Relaxed structures: NbRh

In NbRh, one Nb atom in 16 was replaced by Cr, In or Bi. All runs used one cell of 32 atoms, in which the atoms and the lattice relaxed.

Cr substituting for Nb in NbRh (P4/mmm), 1 in 16, relaxed in r2SCAN:
{"group": "I4/mmm", "cell": {"a": 8.042, "c": 15.319}, "sites": [["Cr", "2a", 0, 0, 0], ["Nb", "2b", 0, 0, 0.5], ["Nb", "4c", 0, 0.5, 0], ["Nb", "4d", 0, 0.5, 0.25], ["Nb", "4e", 0, 0, 0.2554], ["Nb", "8f", 0.25, 0.25, 0.25], ["Nb", "8h", 0.2284, 0.2284, 0], ["Rh", "16n", 0, 0.2455, 0.1262], ["Rh", "16n", 0, 0.2495, 0.3822]]}

Cr substituting for Nb in NbRh (P4/mmm), 1 in 16, relaxed in PBEsol:
{"group": "I4/mmm", "cell": {"a": 7.977, "c": 15.266}, "sites": [["Cr", "2a", 0, 0, 0], ["Nb", "2b", 0, 0, 0.5], ["Nb", "4c", 0, 0.5, 0], ["Nb", "4d", 0, 0.5, 0.25], ["Nb", "4e", 0, 0, 0.2548], ["Nb", "8f", 0.25, 0.25, 0.25], ["Nb", "8h", 0.2306, 0.2306, 0], ["Rh", "16n", 0, 0.2456, 0.1259], ["Rh", "16n", 0, 0.2498, 0.3807]]}

In substituting for Nb in NbRh (P4/mmm), 1 in 16, relaxed in r2SCAN:
{"group": "I4/mmm", "cell": {"a": 8.093, "c": 15.329}, "sites": [["In", "2a", 0, 0, 0], ["Nb", "2b", 0, 0, 0.5], ["Nb", "4c", 0, 0.5, 0], ["Nb", "4d", 0, 0.5, 0.25], ["Nb", "4e", 0, 0, 0.2487], ["Nb", "8f", 0.25, 0.25, 0.25], ["Nb", "8h", 0.243, 0.243, 0.5], ["Rh", "16n", 0, 0.249, 0.3745], ["Rh", "16n", 0, 0.2524, 0.1237]]}

In substituting for Nb in NbRh (P4/mmm), 1 in 16, relaxed in PBEsol:
{"group": "I4/mmm", "cell": {"a": 8.033, "c": 15.264}, "sites": [["In", "2a", 0, 0, 0], ["Nb", "2b", 0, 0, 0.5], ["Nb", "4c", 0, 0.5, 0], ["Nb", "4d", 0, 0.5, 0.25], ["Nb", "4e", 0, 0, 0.249], ["Nb", "8f", 0.25, 0.25, 0.25], ["Nb", "8h", 0.2434, 0.2434, 0.5], ["Rh", "16n", 0, 0.2491, 0.3747], ["Rh", "16n", 0, 0.2524, 0.1243]]}

Bi substituting for Nb in NbRh (P4/mmm), 1 in 16, relaxed in r2SCAN:
{"group": "I4/mmm", "cell": {"a": 8.092, "c": 15.44}, "sites": [["Bi", "2a", 0, 0, 0], ["Nb", "2b", 0, 0, 0.5], ["Nb", "4c", 0, 0.5, 0], ["Nb", "4d", 0, 0.5, 0.25], ["Nb", "4e", 0, 0, 0.2503], ["Nb", "8f", 0.25, 0.25, 0.25], ["Nb", "8h", 0.2407, 0.2407, 0.5], ["Rh", "16n", 0, 0.2499, 0.3749], ["Rh", "16n", 0, 0.2542, 0.1261]]}

Bi substituting for Nb in NbRh (P4/mmm), 1 in 16, relaxed in PBEsol:
{"group": "I4/mmm", "cell": {"a": 8.034, "c": 15.365}, "sites": [["Bi", "2a", 0, 0, 0], ["Nb", "2b", 0, 0, 0.5], ["Nb", "4c", 0, 0.5, 0], ["Nb", "4d", 0, 0.5, 0.25], ["Nb", "4e", 0, 0, 0.2503], ["Nb", "8f", 0.25, 0.25, 0.25], ["Nb", "8h", 0.2411, 0.2411, 0.5], ["Rh", "16n", 0, 0.25, 0.375], ["Rh", "16n", 0, 0.2545, 0.1265]]}
